Tetragonal KCuF2 from first principles

This crystal was built from KCuH2 (I-42d) by replacing H by F.

HSE06: hybrid DFT (our DFT code), gave the structure
r2SCAN: meta-GGA DFT (our DFT code), relaxed for itself
HSE12+SOC: hybrid DFT (our DFT code), relaxed for itself
PET-MAD-S 1.6+D3(BJ): machine-learned potential, relaxed for itself

Computing times, on virtual CPUs of a shared AMD EPYC server
Method | k-points | One run
HSE06 (our DFT code) | 7×7×7 | 1.9 min on 6 CPUs
r2SCAN (our DFT code) | 7×7×7 | 65 s on 1 CPU
MS1 (VASP) | 7×7×7 | not given
mBJ (VASP) | 7×7×7 | not given
HSE12+SOC (our DFT code) | 3×3×3 | 2.6 min on 2 CPUs
PET-MAD-S 1.6+D3(BJ) | n/a | under 1 s on 1 CPU
One run is the wall time to compute the 8-atom cell from scratch, at fixed geometry with those k-points, plus any analysis of its bands, orbitals and charges, which differs between methods. Semilocal runs correct the energies, forces and stresses of HSE12+SOC (our DFT code) for a coarse k-mesh, and a single run's time leaves them out.

The cell's proportions changed by 30% as it relaxed. A machine-learned potential finds that this structure, once disturbed, distorts and gains at least 92 meV per atom. HSE12 is a refit of the screened hybrid HSE06, with more exact exchange.

Band gap (eV): HSE06 gives 2.01, r2SCAN gives 0.32, HSE12+SOC gives 2.65
Formation energy (eV/atom): HSE06 gives −1.908, r2SCAN gives −1.928, PET-MAD-S 1.6+D3(BJ) gives −1.959
Volume per atom (Å³): HSE06 gives 16.38, r2SCAN gives 15.34, HSE12+SOC gives 16.25, PET-MAD-S 1.6+D3(BJ) gives 15.10
Harmonic-mean electron mass (m_e): r2SCAN gives 0.586, HSE12+SOC gives 0.569
Harmonic-mean hole mass (m_e): r2SCAN gives 5.30, HSE12+SOC gives 6.66
Highest TO phonon at Γ (cm⁻¹): HSE06 gives 347, r2SCAN gives 369, PET-MAD-S 1.6+D3(BJ) gives 361

In HSE06 the gap is direct. mBJ in the program VASP disagrees on the harmonic-mean hole mass, giving 8.62 m_e.

At 0 K, HSE06 finds it unstable, with imaginary vibration at the zone centre (down to 139i cm⁻¹).

The crystal is tetragonal, I-42d (No. 122), with a = 6.138 Å, c = 6.956 Å. Its sites are F 8d (0.316, 1/4, 0.125); K 4a (0, 0, 0); Cu 4b (0, 0, 1/2). K has 4 F at 2.62 Å; Cu has 4 F at 2.09 Å.